Orthorhombic TiNbRu4Al2 from first principles

This crystal was built from TiNbCo4Al2 (Pmm2; itself made from TiCo3 by substitution) by replacing Co by Ru.

We optimised the atoms and lattice with plane-wave PBEsol in VASP, keeping the symmetry. For comparison we relaxed it with the machine-learned potential PET-OMat-S.

Computing times, on virtual CPUs of a shared server
Method | k-points | One run
PBEsol (VASP) | 9×10×5 | 2.6 min on 2 CPUs
r2SCAN+rVV10 (VASP) | 9×10×5 | 6.1 min on 8 CPUs
PET-OMat-S | n/a | under 1 s on 1 CPU
One run is the wall time to compute the 8-atom cell from scratch, at fixed geometry with those k-points, plus any analysis of its bands, orbitals and charges, which differs between methods.

The density of states is a broadened average over interpolated bands, and can be 20% or more from the value at the Fermi level itself.

Property | Method and value
Formation energy (eV/atom) | PBEsol gives −0.391, PET-OMat-S gives −0.382
Volume per atom (Å³) | PBEsol gives 14.36, PET-OMat-S gives 14.86
Bulk modulus (GPa) | PET-OMat-S gives 184
Density of states at E_F (states/eV per atom) | PBEsol gives 0.71

It has no band gap in PBEsol, and the states at the Fermi level are mainly Ru d.

At 0 K, PET-OMat-S finds no imaginary vibration in a supercell of 32 atoms.

Orthorhombic, Pmm2 (No. 25), with a = 3.909 Å, b = 4.091 Å, c = 7.184 Å
Al 1d (1/2, 1/2, 0.988), 1b (0, 1/2, 0.269)
Ti 1a (0, 0, 0.522)
Ru 1b (0, 1/2, 0.755), 1c (1/2, 0, 0.746), 1c (1/2, 0, 0.229), 1d (1/2, 1/2, 0.499)
Nb 1a (0, 0, 0.993)